Relaxed structures: HfZrTi2S8

A uniaxial stress strained HfZrTi2S8 along [11-20]. Positive strain is tensile. The atoms and the rest of the lattice relaxed, so that the only stress is the imposed one.

HfZrTi2S8 (P3m1), relaxed in r2SCAN+D3(BJ) (our DFT code):
{"group": "P3m1", "cell": {"a": 3.538, "c": 23.066}, "sites": [["Hf", "1a", 0, 0, 0.7535], ["S", "1b", "1/3", "2/3", 0.0623], ["S", "1b", "1/3", "2/3", 0.3048], ["S", "1b", "1/3", "2/3", 0.5614], ["S", "1b", "1/3", "2/3", 0.8175], ["S", "1c", "2/3", "1/3", 0.1878], ["S", "1c", "2/3", "1/3", 0.4312], ["S", "1c", "2/3", "1/3", 0.6896], ["S", "1c", "2/3", "1/3", 0.9453], ["Ti", "1a", 0, 0, 0.0038], ["Ti", "1a", 0, 0, 0.2463], ["Zr", "1a", 0, 0, 0.4963]]}

HfZrTi2S8 (P3m1), relaxed in rVV10 (our DFT code):
{"group": "P3m1", "cell": {"a": 3.575, "c": 23.068}, "sites": [["Hf", "1a", 0, 0, 0.7534], ["S", "1b", "1/3", "2/3", 0.0628], ["S", "1b", "1/3", "2/3", 0.3057], ["S", "1b", "1/3", "2/3", 0.5624], ["S", "1b", "1/3", "2/3", 0.8183], ["S", "1c", "2/3", "1/3", 0.1872], ["S", "1c", "2/3", "1/3", 0.4307], ["S", "1c", "2/3", "1/3", 0.6886], ["S", "1c", "2/3", "1/3", 0.9443], ["Ti", "1a", 0, 0, 0.0035], ["Ti", "1a", 0, 0, 0.2465], ["Zr", "1a", 0, 0, 0.4966]]}

HfZrTi2S8 (P3m1), relaxed in LDA (VASP):
{"group": "P3m1", "cell": {"a": 3.46, "c": 22.089}, "sites": [["Hf", "1a", 0, 0, 0.754], ["S", "1b", "1/3", "2/3", 0.0661], ["S", "1b", "1/3", "2/3", 0.3074], ["S", "1b", "1/3", "2/3", 0.5647], ["S", "1b", "1/3", "2/3", 0.8215], ["S", "1c", "2/3", "1/3", 0.1841], ["S", "1c", "2/3", "1/3", 0.427], ["S", "1c", "2/3", "1/3", 0.6865], ["S", "1c", "2/3", "1/3", 0.9427], ["Ti", "1a", 0, 0, 0.0043], ["Ti", "1a", 0, 0, 0.2459], ["Zr", "1a", 0, 0, 0.4959]]}

HfZrTi2S8 (P3m1), -1% uniaxial strain along [11-20], relaxed in r2SCAN+D3(BJ) (our DFT code):
{"group": "Cm", "cell": {"a": 6.14, "b": 3.503, "c": 23.105, "beta": 90.17}, "sites": [["Hf", "2a", 0.0001, 0, 0.2465], ["S", "2a", 0.1664, 0.5, 0.695], ["S", "2a", 0.1666, 0.5, 0.9376], ["S", "2a", 0.1668, 0.5, 0.4384], ["S", "2a", 0.167, 0.5, 0.1824], ["S", "2a", 0.3329, 0, 0.5689], ["S", "2a", 0.3332, 0, 0.3106], ["S", "2a", 0.3334, 0, 0.8123], ["S", "2a", 0.3337, 0, 0.0549], ["Ti", "2a", 0.0003, 0, 0.9962], ["Ti", "2a", 0.4998, 0.5, 0.7536], ["Zr", "2a", 0.4998, 0.5, 0.5036]]}

HfZrTi2S8 (P3m1), -1% uniaxial strain along [11-20], relaxed in rVV10 (our DFT code):
{"group": "Cm", "cell": {"a": 6.204, "b": 3.539, "c": 23.119, "beta": 90.15}, "sites": [["Hf", "2a", 0.0001, 0, 0.2466], ["S", "2a", 0.1665, 0.5, 0.9371], ["S", "2a", 0.1666, 0.5, 0.6941], ["S", "2a", 0.167, 0.5, 0.4375], ["S", "2a", 0.1671, 0.5, 0.1816], ["S", "2a", 0.3329, 0, 0.5693], ["S", "2a", 0.3331, 0, 0.3116], ["S", "2a", 0.3334, 0, 0.0559], ["S", "2a", 0.3335, 0, 0.8129], ["Ti", "2a", 0.0006, 0, 0.9965], ["Ti", "2a", 0.4995, 0.5, 0.7535], ["Zr", "2a", 0.4999, 0.5, 0.5034]]}

HfZrTi2S8 (P3m1), -1% uniaxial strain along [11-20], relaxed in LDA (VASP):
{"group": "Cm", "cell": {"a": 6.005, "b": 3.425, "c": 22.108, "beta": 90.19}, "sites": [["Hf", "2a", 0.0003, 0, 0.2461], ["S", "2a", 0.1664, 0.5, 0.6923], ["S", "2a", 0.1668, 0.5, 0.9338], ["S", "2a", 0.167, 0.5, 0.435], ["S", "2a", 0.1673, 0.5, 0.1783], ["S", "2a", 0.3327, 0, 0.5733], ["S", "2a", 0.333, 0, 0.8161], ["S", "2a", 0.3333, 0, 0.3137], ["S", "2a", 0.3334, 0, 0.0576], ["Ti", "2a", 0.0004, 0, 0.9958], ["Ti", "2a", 0.4996, 0.5, 0.7541], ["Zr", "2a", 0.4998, 0.5, 0.5041]]}

HfZrTi2S8 (P3m1), -2% uniaxial strain along [11-20], relaxed in r2SCAN+D3(BJ) (our DFT code):
{"group": "Cm", "cell": {"a": 6.152, "b": 3.467, "c": 23.142, "beta": 90.34}, "sites": [["Hf", "2a", 0.0003, 0, 0.2466], ["S", "2a", 0.1658, 0.5, 0.6948], ["S", "2a", 0.1669, 0.5, 0.4382], ["S", "2a", 0.1671, 0.5, 0.9374], ["S", "2a", 0.1675, 0.5, 0.1823], ["S", "2a", 0.3322, 0, 0.569], ["S", "2a", 0.333, 0, 0.8124], ["S", "2a", 0.3331, 0, 0.3109], ["S", "2a", 0.3343, 0, 0.0551], ["Ti", "2a", 0.0012, 0, 0.9963], ["Ti", "2a", 0.4991, 0.5, 0.7536], ["Zr", "2a", 0.4995, 0.5, 0.5036]]}

HfZrTi2S8 (P3m1), -2% uniaxial strain along [11-20], relaxed in rVV10 (our DFT code):
{"group": "Cm", "cell": {"a": 6.217, "b": 3.503, "c": 23.166, "beta": 90.38}, "sites": [["Hf", "2a", 0.0002, 0, 0.2466], ["S", "2a", 0.1657, 0.5, 0.937], ["S", "2a", 0.1664, 0.5, 0.6939], ["S", "2a", 0.167, 0.5, 0.4373], ["S", "2a", 0.1672, 0.5, 0.1815], ["S", "2a", 0.3327, 0, 0.5695], ["S", "2a", 0.3331, 0, 0.3117], ["S", "2a", 0.3335, 0, 0.0561], ["S", "2a", 0.3342, 0, 0.813], ["Ti", "2a", 0.0024, 0, 0.9966], ["Ti", "2a", 0.4979, 0.5, 0.7534], ["Zr", "2a", 0.4997, 0.5, 0.5034]]}

HfZrTi2S8 (P3m1), -2% uniaxial strain along [11-20], relaxed in LDA (VASP):
{"group": "Cm", "cell": {"a": 6.015, "b": 3.391, "c": 22.144, "beta": 90.23}, "sites": [["Hf", "2a", 0.0003, 0, 0.2461], ["S", "2a", 0.1671, 0.5, 0.6919], ["S", "2a", 0.1676, 0.5, 0.9337], ["S", "2a", 0.168, 0.5, 0.4348], ["S", "2a", 0.1683, 0.5, 0.1781], ["S", "2a", 0.3315, 0, 0.5735], ["S", "2a", 0.3323, 0, 0.314], ["S", "2a", 0.3324, 0, 0.8161], ["S", "2a", 0.333, 0, 0.0579], ["Ti", "2a", 0.0005, 0, 0.9959], ["Ti", "2a", 0.4994, 0.5, 0.7539], ["Zr", "2a", 0.4997, 0.5, 0.5041]]}

HfZrTi2S8 (P3m1), -3% uniaxial strain along [11-20], relaxed in r2SCAN+D3(BJ) (our DFT code):
{"group": "Cm", "cell": {"a": 6.163, "b": 3.432, "c": 23.178, "beta": 90.5}, "sites": [["Hf", "2a", 0.0004, 0, 0.2466], ["S", "2a", 0.1658, 0.5, 0.6945], ["S", "2a", 0.1668, 0.5, 0.9373], ["S", "2a", 0.1673, 0.5, 0.438], ["S", "2a", 0.1679, 0.5, 0.1821], ["S", "2a", 0.3318, 0, 0.5692], ["S", "2a", 0.3329, 0, 0.311], ["S", "2a", 0.3333, 0, 0.8125], ["S", "2a", 0.3343, 0, 0.0553], ["Ti", "2a", 0.0009, 0, 0.9963], ["Ti", "2a", 0.4992, 0.5, 0.7535], ["Zr", "2a", 0.4994, 0.5, 0.5036]]}

HfZrTi2S8 (P3m1), -3% uniaxial strain along [11-20], relaxed in rVV10 (our DFT code) (doubtful: the cells may differ in a second way, such as a distortion that only some of them made, so their differences needn't come from the stated change):
{"group": "Cm", "cell": {"a": 6.23, "b": 3.468, "c": 23.212, "beta": 90.48}, "sites": [["Hf", "2a", 0.0003, 0, 0.2467], ["S", "2a", 0.1657, 0.5, 0.9368], ["S", "2a", 0.1662, 0.5, 0.6937], ["S", "2a", 0.1674, 0.5, 0.4371], ["S", "2a", 0.1677, 0.5, 0.1814], ["S", "2a", 0.3319, 0, 0.5696], ["S", "2a", 0.3325, 0, 0.3119], ["S", "2a", 0.334, 0, 0.0562], ["S", "2a", 0.3343, 0, 0.8132], ["Ti", "2a", 0.0079, 0, 0.9967], ["Ti", "2a", 0.4926, 0.5, 0.7533], ["Zr", "2a", 0.4994, 0.5, 0.5033]]}

HfZrTi2S8 (P3m1), -3% uniaxial strain along [11-20], relaxed in LDA (VASP):
{"group": "Cm", "cell": {"a": 6.026, "b": 3.356, "c": 22.175, "beta": 90.36}, "sites": [["Hf", "2a", 0.0007, 0, 0.2462], ["S", "2a", 0.1668, 0.5, 0.6916], ["S", "2a", 0.1679, 0.5, 0.4345], ["S", "2a", 0.1685, 0.5, 0.9336], ["S", "2a", 0.1693, 0.5, 0.178], ["S", "2a", 0.33, 0, 0.5736], ["S", "2a", 0.3317, 0, 0.8162], ["S", "2a", 0.3321, 0, 0.3143], ["S", "2a", 0.3335, 0, 0.0582], ["Ti", "2a", 0.0017, 0, 0.996], ["Ti", "2a", 0.4994, 0.5, 0.7538], ["Zr", "2a", 0.4986, 0.5, 0.504]]}

HfZrTi2S8 (P3m1), -3% uniaxial strain along [11-20], other dimensions held, relaxed in r2SCAN+D3(BJ) (our DFT code):
{"group": "Cm", "cell": {"a": 6.128, "b": 3.432, "c": 23.064, "beta": 90.0}, "sites": [["Hf", "2a", 0.0006, 0, 0.2466], ["S", "2a", 0.1671, 0.5, 0.6941], ["S", "2a", 0.1686, 0.5, 0.9369], ["S", "2a", 0.1687, 0.5, 0.4375], ["S", "2a", 0.1697, 0.5, 0.1816], ["S", "2a", 0.3301, 0, 0.5696], ["S", "2a", 0.3313, 0, 0.813], ["S", "2a", 0.3314, 0, 0.3115], ["S", "2a", 0.3328, 0, 0.0558], ["Ti", "2a", 0.0012, 0, 0.9964], ["Ti", "2a", 0.4992, 0.5, 0.7536], ["Zr", "2a", 0.4993, 0.5, 0.5035]]}

HfZrTi2S8 (P3m1), -3% uniaxial strain along [11-20], other dimensions held, relaxed in rVV10 (our DFT code):
{"group": "Cm", "cell": {"a": 6.192, "b": 3.468, "c": 23.069, "beta": 90.0}, "sites": [["Hf", "2a", 0.0005, 0, 0.2467], ["S", "2a", 0.1674, 0.5, 0.9364], ["S", "2a", 0.168, 0.5, 0.6933], ["S", "2a", 0.1691, 0.5, 0.4366], ["S", "2a", 0.1696, 0.5, 0.1809], ["S", "2a", 0.3305, 0, 0.5702], ["S", "2a", 0.3313, 0, 0.3124], ["S", "2a", 0.3318, 0, 0.0567], ["S", "2a", 0.3323, 0, 0.8135], ["Ti", "2a", 0.0023, 0, 0.9966], ["Ti", "2a", 0.4975, 0.5, 0.7533], ["Zr", "2a", 0.4997, 0.5, 0.5034]]}

HfZrTi2S8 (P3m1), -3% uniaxial strain along [11-20], other dimensions held, relaxed in LDA (VASP):
{"group": "Cm", "cell": {"a": 5.993, "b": 3.356, "c": 22.094, "beta": 90.0}, "sites": [["Hf", "2a", 0.0006, 0, 0.2461], ["S", "2a", 0.1679, 0.5, 0.6914], ["S", "2a", 0.1688, 0.5, 0.9332], ["S", "2a", 0.1696, 0.5, 0.4341], ["S", "2a", 0.1702, 0.5, 0.1775], ["S", "2a", 0.3298, 0, 0.5741], ["S", "2a", 0.3309, 0, 0.8167], ["S", "2a", 0.331, 0, 0.3145], ["S", "2a", 0.3319, 0, 0.0585], ["Ti", "2a", 0.0001, 0, 0.996], ["Ti", "2a", 0.4994, 0.5, 0.7539], ["Zr", "2a", 0.4997, 0.5, 0.504]]}
